Relaxed structures: GaAl2PAs2

One point defect at a time was put into GaAl2PAs2: Ga vacancy; As-on-Ga antisite; As vacancy (next to 4 Al). The perfect cell has 24 atoms. Its lattice was held, and the atoms relaxed.

A neutral Ga vacancy in GaAl2PAs2 (P3m1), 24-atom cell, spin-polarized, relaxed in PBEsol (VASP):
{"group": "P3m1", "cell": {"a": 7.922, "c": 9.708}, "sites": [["Al", "1b", "1/3", "2/3", 0.6702], ["Al", "1c", "2/3", "1/3", 0.0059], ["Al", "3d", 0.1641, 0.3283, 0.0128], ["Al", "3d", 0.3313, 0.1657, 0.6608], ["As", "1b", "1/3", "2/3", 0.4145], ["As", "1c", "2/3", "1/3", 0.7495], ["As", "3d", 0.1653, 0.3306, 0.7556], ["As", "3d", 0.3085, 0.1543, 0.4056], ["Ga", "3d", 0.502, 0.004, 0.3282], ["P", "1a", 0, 0, 0.0943], ["P", "3d", 0, 0.5, 0.0834]]}

A neutral As-on-Ga antisite in GaAl2PAs2 (P3m1), 24-atom cell, relaxed in PBEsol (VASP):
{"group": "P3m1", "cell": {"a": 7.922, "c": 9.708}, "sites": [["Al", "1b", "1/3", "2/3", 0.666], ["Al", "1c", "2/3", "1/3", 0.0112], ["Al", "3d", 0.1674, 0.3348, 0.0051], ["Al", "3d", 0.3359, 0.168, 0.67], ["As", "1a", 0, 0, 0.3273], ["As", "1b", "1/3", "2/3", 0.4143], ["As", "1c", "2/3", "1/3", 0.76], ["As", "3d", 0.1671, 0.3342, 0.7522], ["As", "3d", 0.3497, 0.1748, 0.4175], ["Ga", "3d", 0.0043, 0.5021, 0.3234], ["P", "1a", 0, 0, 0.071], ["P", "3d", 0.0011, 0.5005, 0.0819]]}

A neutral As vacancy (next to 4 Al) in GaAl2PAs2 (P3m1), 24-atom cell, spin-polarized, relaxed in PBEsol (VASP):
{"group": "P3m1", "cell": {"a": 7.922, "c": 9.708}, "sites": [["Al", "1a", 0, 0, 0.9752], ["Al", "1c", "2/3", "1/3", 0.6633], ["Al", "3d", 0.1551, 0.3102, 0.679], ["Al", "3d", 0.5001, 0.0001, 0.0073], ["As", "1c", "2/3", "1/3", 0.4052], ["As", "3d", 0.0005, 0.5003, 0.7531], ["As", "3d", 0.1638, 0.3275, 0.4217], ["Ga", "1b", "1/3", "2/3", 0.3376], ["Ga", "3d", 0.3278, 0.1639, 0.3223], ["P", "1b", "1/3", "2/3", 0.0886], ["P", "3d", 0.3262, 0.1631, 0.0755]]}
